Tetragonal Fe3CoTe4 from first principles

The starting structure is that of FeTe (P4/nmm), with 1/4 of the Fe replaced by Co in one ordered arrangement.

Method
VASP relaxed the cell in rev-vdW-DF2, with PBE PAW potentials (Fe, Co, Te), a 450 eV cutoff, Gaussian smearing of 0.1 eV.

Computing times, on virtual CPUs of a shared server
Method | k-points | One run
rev-vdW-DF2 (VASP) | 10×10×3 | 4.4 min on 16 CPUs
One run is the wall time to compute the 8-atom cell from scratch, at fixed geometry with those k-points, plus any analysis of its bands, orbitals and charges, which differs between methods.

The density of states is a broadened average over interpolated bands, and can be 20% or more from the value at the Fermi level itself. Bulk Fe3CoTe4 was computed with parallel spins. At its relaxed geometry under PBE+D3(BJ), one antiparallel start ends about 100 meV per magnetic atom higher, and no other order was tried.

Properties
Property | rev-vdW-DF2
Formation energy (eV/atom) | −0.038
Spin moment per atom (μB) | 0.59
Volume per atom (Å³) | 21.27
Density of states at E_F (states/eV per atom) | 0.83

It has no band gap in rev-vdW-DF2, and the states at the Fermi level are mainly Fe d and Co d. LDA in the program GPAW has no result, as it didn't converge within the allowed steps. Local-orbital LDA in the program CP2K has no result, as it didn't converge within the allowed steps.

Structure
The crystal is tetragonal (P-4m2). Its primitive cell in fractional coordinates:
a, b, c = 3.681, 3.681, 12.555 Å; α, β, γ = 90°, 90°, 90°
Fe 0.5 0.5 0
Fe 0 0 0
Fe 0.5 0.5 0.5
Co 0 0 0.5
Te 0 0.5 0.3677
Te 0.5 0 0.1436
Te 0 0.5 0.8564
Te 0.5 0 0.6323